Computed properties of GeTeS4 (Cmmm)

GeTeS4 was modelled from SnTeO4 (Cmmm; itself made from SnO2 by substitution) by replacing Sn by Ge, then replacing O by S.

PBEsol: plane-wave DFT (VASP), gave the structure
MACE-MPA-0: machine-learned potential, relaxed for itself

Computing times, on virtual CPUs of a shared server
Method | k-points | Work | Runs | Total CPU time
PBEsol (VASP) | 5×5×8 or 6×6×9 | 3 cells of 6 atoms, relaxed | 26 | 34 min
MACE-MPA-0 | n/a | 3 cells of 6 atoms, relaxed, some with phonons | 60 | under 20 s
This crystal was computed as one of a series. A total includes any relaxation, mostly from another method's geometry, and further runs for band edges, spin states, other properties or references, whose cells and meshes can differ.

A machine-learned potential finds that this structure, once disturbed, distorts and gains at least 222 meV per atom. The formation energy's elemental references include the S8 molecule. The density of states is a broadened average over interpolated bands, and can be 20% or more from the value at the Fermi level itself.

Orthorhombic, Cmmm (No. 65), with a = 8.483 Å, b = 8.639 Å, c = 3.639 Å
S 4j (0, 0.213, 1/2), 4g (0.317, 0, 0)
Ge 2c (0, 1/2, 1/2)
Te 2a (0, 0, 0)

Property | PBEsol | MACE-MPA-0
Formation energy (eV/atom) | 0.102 | 0.129
Volume per atom (Å³) | 22.22 | 23.05
Density of states at E_F (states/eV per atom) | 0.30 | n/a

It has no band gap in PBEsol, and the states at the Fermi level are mainly S p.

At 0 K, MACE-MPA-0 finds it unstable, with imaginary vibration at the zone centre (down to 88i cm⁻¹). In PBEsol it is unstable against its elements.